Crystal record: Mn2Te3 (P63/mcm)

The starting structure is a calculated one from the Alexandria database (agm002162796).

We optimised the atoms and lattice with plane-wave PBEsol in VASP, keeping the symmetry. We then ran the hybrid HSE06 (VASP) on the result. For comparison we relaxed it with the machine-learned potential MACE-MPA-0.

Computing times, on virtual CPUs of a shared Intel Xeon server
Method | k-points | One run
PBEsol (VASP) | 5×5×5 | not given
r2SCAN (VASP) | 5×5×5 | not given
HLE17 (VASP) | 5×5×5 | not given
HSE06 (VASP) | 3×3×3 | not given
MACE-MPA-0 | n/a | under 1 s on 1 CPU
PBEsol+DMFT (w2dynamics) | 6×6×6 | 7.8 min on 6 CPUs
One run is the wall time to compute the 10-atom cell from scratch, at fixed geometry with those k-points, plus any analysis of its bands, orbitals and charges, which differs between methods. DMFT's k-points and times are for primitive cells, which can have fewer atoms, and one run covers its bands and all the iterations of its loop.

The formation energy's elemental references include antiferromagnetic fcc Mn. Bulk Mn2Te3 was computed with parallel spins. At its relaxed geometry under PBEsol, the lower of two antiparallel starts ends about 25 meV per magnetic atom higher, and no other order was tried.

The crystal is hexagonal (P63/mcm). Its primitive cell in extended XYZ format, in Å:
10
Lattice="6.7067 0 0 -3.3534 5.8082 0 0 0 5.6147" pbc="T T T"
Mn 0 3.872 0
Mn 3.353 1.936 0
Mn 3.353 1.936 2.807
Mn 0 3.872 2.807
Te 2.099 0 1.404
Te 4.608 0 4.211
Te 1.049 1.818 4.211
Te 2.304 3.99 1.404
Te -1.049 1.818 1.404
Te -2.304 3.99 4.211

Property | PBEsol | HSE06 | MACE-MPA-0
Formation energy (eV/atom) | −0.150 | n/a | −0.235
Spin moment per atom (μB) | 1.22 | 1.54 | n/a
Volume per atom (Å³) | 21.87 | n/a | 24.76
Bulk modulus (GPa) | 39 | n/a | 37

It has no band gap in PBEsol, and the states at the Fermi level are mainly Mn d. Dynamical mean-field theory (PBEsol+DMFT in w2dynamics; U = 6 eV and J = 0.76 eV on Mn d; a static U of 2 eV on Te p) describes the paramagnet at 600 K. Such results depend on U and J, and some true Mott insulators stay metals. The paramagnet is a bad metal, in which d electrons of Mn scatter too strongly to form quasiparticles, so it has no mass enhancement. It has unscreened d moments of up to 3.1 μB.

At 0 K, PBEsol finds no imaginary vibration at the zone centre.